Computed properties of Sc4Ag2CuAl (R-3m)

This crystal was modelled from Sc4Ag2ZnAl (R-3m) by replacing Zn by Cu.

Method
We optimised the atoms and lattice with plane-wave r2SCAN in our DFT code, keeping the symmetry. For comparison we relaxed it with the hybrid HSE06 (our DFT code), PBEsol (our DFT code) and the machine-learned potential PET-OMat-S.

Computing times, on virtual CPUs of a shared AMD EPYC server
Method | k-points | One run
r2SCAN (our DFT code) | 9×9×9 | 67 s on 1 CPU
PBEsol (our DFT code) | 9×9×9 | 49 s on 1 CPU
MS-PBEl (VASP) | 9×9×9 | not given
r2SCAN+SOC (our DFT code) | 9×9×9 | 89 s on 2 CPUs
HSE03 (our DFT code) | 7×7×7 | 38 s on 8 CPUs
HSE06 (our DFT code) | 7×7×7 | 38 s on 8 CPUs
PET-OMat-S | n/a | under 1 s on 1 CPU
One run is the wall time to compute the 8-atom cell from scratch, at fixed geometry with those k-points, plus any analysis of its bands, orbitals and charges, which differs between methods.

HSE06 tends to make a metal's bands too wide and its moments too large, so a GGA is often nearer to measurement. The density of states is a broadened average over interpolated bands, and can be 20% or more from the value at the Fermi level itself.

Structure
Trigonal, R-3m (No. 166, hexagonal axes), with a = 4.774 Å, c = 23.289 Å
Al 3b (0, 0, 1/2)
Sc 6c (0, 0, 0.1197), 6c (0, 0, 0.3708)
Cu 3a (0, 0, 0)
Ag 6c (0, 0, 0.2443)

Stability
At 0 K, PBEsol finds no imaginary vibration at the zone centre.

Properties
Property | r2SCAN | HSE06 | PBEsol | PET-OMat-S
Formation energy (eV/atom) | −0.329 | −0.336 | −0.324 | −0.316
Volume per atom (Å³) | 19.15 | 19.43 | 18.65 | 19.45
Bulk modulus (GPa) | 88 | 85 | 91 | 80
Density of states at E_F (states/eV per atom) | 0.72 | 0.60 | 0.86 | n/a
Shear modulus (GPa) | 37 | 41 | 36 | 33
Debye temperature from elasticity (K) | 330 | 349 | 323 | 313
Highest phonon at Γ (cm⁻¹) | n/a | n/a | 283 | 273

It has no band gap in r2SCAN, and the states at the Fermi level are mainly Sc d. It has none in HSE03 or HSE06 either.